Triclinic Tl5In3Zr2Te8 from first principles

Tl5In3Zr2Te8 was modelled from Tl4ZrTe4 (C2/m) by replacing 37.5% of the Tl by In in an ordered pattern.

We optimised the atoms and lattice with plane-wave r2SCAN in VASP. We then ran the hybrid HSE06 (VASP) on the result.

Computing times, on virtual CPUs of a shared Intel Xeon server
Method | k-points | One run
r2SCAN (VASP) | 3×3×2 | not given
r2SCAN (GPAW) | 3×3×2 | 38 min on 8 CPUs
SCAN0 (VASP) | 2×2×1 | not given
HSE06 (VASP) | 2×2×1 | not given
One run is the wall time to compute the 18-atom cell from scratch, at fixed geometry with those k-points, plus any analysis of its bands, orbitals and charges, which differs between methods.

Spin-orbit coupling is left out of the properties listed below, though the crystal holds Te and Tl.

The crystal is triclinic, P1 (No. 1), with a = 7.679 Å, b = 8.654 Å, c = 9.914 Å, α = 102.6°, β = 93.6°, γ = 106.3°. Its sites are Zr (0.001, 0.001, 0.001), (0.001, 0.499, 0.999); Te (0.952, 0.063, 0.293), (0.944, 0.558, 0.292), (0.060, 0.941, 0.707), (0.055, 0.440, 0.705), (0.276, 0.831, 0.052), (0.278, 0.334, 0.052), (0.728, 0.167, 0.942), (0.727, 0.669, 0.947); In (0.370, 0.283, 0.755), (0.371, 0.780, 0.756), (0.638, 0.725, 0.246); Tl (0.606, 0.209, 0.244), (0.741, 0.082, 0.602), (0.741, 0.589, 0.602), (0.253, 0.907, 0.401), (0.257, 0.422, 0.402).

At 0 K, the machine-learned potential MACE-MPA-0 finds no imaginary vibration in a supercell of 72 atoms.

Band gap (eV): r2SCAN gives 0.39, HSE06 gives 0.62
Formation energy (eV/atom): r2SCAN gives −0.572
Volume per atom (Å³): r2SCAN gives 33.98
Harmonic-mean electron mass (m_e): r2SCAN gives 0.474

In r2SCAN the gap is indirect; the valence edge is mainly Te p; the conduction edge is mainly Zr d. SCAN0 typically makes a semiconductor's gap 0.7 eV too wide. The hybrid SCAN0 in the program VASP disagrees on the band gap, giving 1.34 eV. PBEsol in the program GPAW disagrees on the band gap, giving 0.00 eV.